Relaxed structures: BN

In BN, one B atom in 18 was replaced by Si, Zn or Ge. All runs used one cell of 36 atoms, in which the atoms and the lattice relaxed.

Si substituting for B in BN (P63mc), 1 in 18, relaxed in PBEsol (VASP):
{"group": "R3m", "cell": {"a": 7.693, "c": 12.777}, "sites": [["B", "3a", 0, 0, 0.2792], ["B", "3a", 0, 0, 0.6113], ["B", "9b", 0.1064, 0.5532, 0.442], ["B", "9b", 0.1077, 0.5539, 0.7818], ["B", "9b", 0.1107, 0.2214, 0.4452], ["B", "18c", 0.0033, 0.3335, 0.2787], ["N", "3a", 0, 0, 0.079], ["N", "3a", 0, 0, 0.4022], ["N", "3a", 0, 0, 0.7356], ["N", "9b", 0.0938, 0.5469, 0.5642], ["N", "9b", 0.1095, 0.5548, 0.9033], ["N", "9b", 0.1109, 0.2218, 0.5686], ["N", "18c", 0.001, 0.3335, 0.0682], ["Si", "3a", 0, 0, 0.946]]}
